Crystal record: Nb5MoCN5 (P3m1)

The starting structure is that of NbN (P-6m2), with 1/6 of the N replaced by C and 1/6 of the Nb replaced by Mo in one ordered arrangement.

Structure relaxed by r2SCAN in our DFT code. Also run on that structure: the hybrid HSE06 (our DFT code). Relaxed separately: PBEsol (our DFT code) and the machine-learned potential PET-OMat-S.

Computing times, on virtual CPUs of a shared Intel Xeon server
Method | k-points | One run
r2SCAN (our DFT code) | 12×12×2 | 1.9 min on 1 CPU
PBEsol (our DFT code) | 12×12×2 | 67 s on 1 CPU
r2SCAN-L (VASP) | 12×12×2 | not given
r2SCAN+rVV10 (VASP) | 12×12×2 | not given
HSE06 (our DFT code) | 11×11×2 | 1.8 min on 4 CPUs
PET-OMat-S | n/a | under 1 s on 1 CPU
One run is the wall time to compute the 12-atom cell from scratch, at fixed geometry with those k-points, plus any analysis of its bands, orbitals and charges, which differs between methods.

The formation energy's elemental references include diamond-cubic C. HSE06 tends to make a metal's bands too wide and its moments too large, so a GGA is often nearer to measurement. The density of states is a broadened average over interpolated bands, and can be 20% or more from the value at the Fermi level itself.

Property | Method and value
Formation energy (eV/atom) | r2SCAN gives −1.021, PBEsol gives −1.027, PET-OMat-S gives −0.874
Volume per atom (Å³) | r2SCAN gives 10.83, PBEsol gives 10.62, PET-OMat-S gives 11.06
Bulk modulus (GPa) | PBEsol gives 334, PET-OMat-S gives 309
Density of states within 0.4 eV of E_F (states/eV per atom) | r2SCAN gives 0.24, HSE06 gives 0.19, PBEsol gives 0.26
Shear modulus (GPa) | PBEsol gives 216, PET-OMat-S gives 187
Debye temperature from elasticity (K) | PBEsol gives 762, PET-OMat-S gives 715
Highest phonon at Γ (cm⁻¹) | PBEsol gives 688, PET-OMat-S gives 676

It has no band gap in r2SCAN, and the states at the Fermi level are mainly Nb d and Mo d. It has none in HSE06 either.

At 0 K, r2SCAN finds no imaginary vibration in a supercell of 600 atoms.

The crystal is trigonal (P3m1). Its primitive cell in extended XYZ format, in Å:
12
Lattice="2.9571 0 0 -1.4785 2.5609 0 0 0 17.1602" pbc="T T T"
C 1.479 0.854 8.571
N 1.479 0.854 0.052
N 1.479 0.854 2.794
N 1.479 0.854 5.636
N 1.479 0.854 11.496
N 1.479 0.854 14.351
Nb 0 0 4.257
Nb 0 0 7.152
Nb 0 0 9.995
Nb 0 0 12.886
Nb 0 0 15.761
Mo 0 0 1.429